Relaxed structures: P2Se3

In P2Se3, every Se atom was replaced by S or Te. Each began in the structure of P2Se3, and the atoms and the lattice relaxed within its symmetry.

P2S3 (Pnma), held on the lattice of P2Se3, relaxed in PBE+D3(BJ) (VASP):
{"group": "Pnma", "cell": {"a": 9.964, "b": 3.557, "c": 12.255}, "sites": [["P", "4c", 0.0504, 0.25, 0.2729], ["P", "4c", 0.1373, 0.75, 0.0335], ["S", "4c", 0.0597, 0.25, 0.9002], ["S", "4c", 0.1101, 0.75, 0.3778], ["S", "4c", 0.2152, 0.25, 0.1597]]}
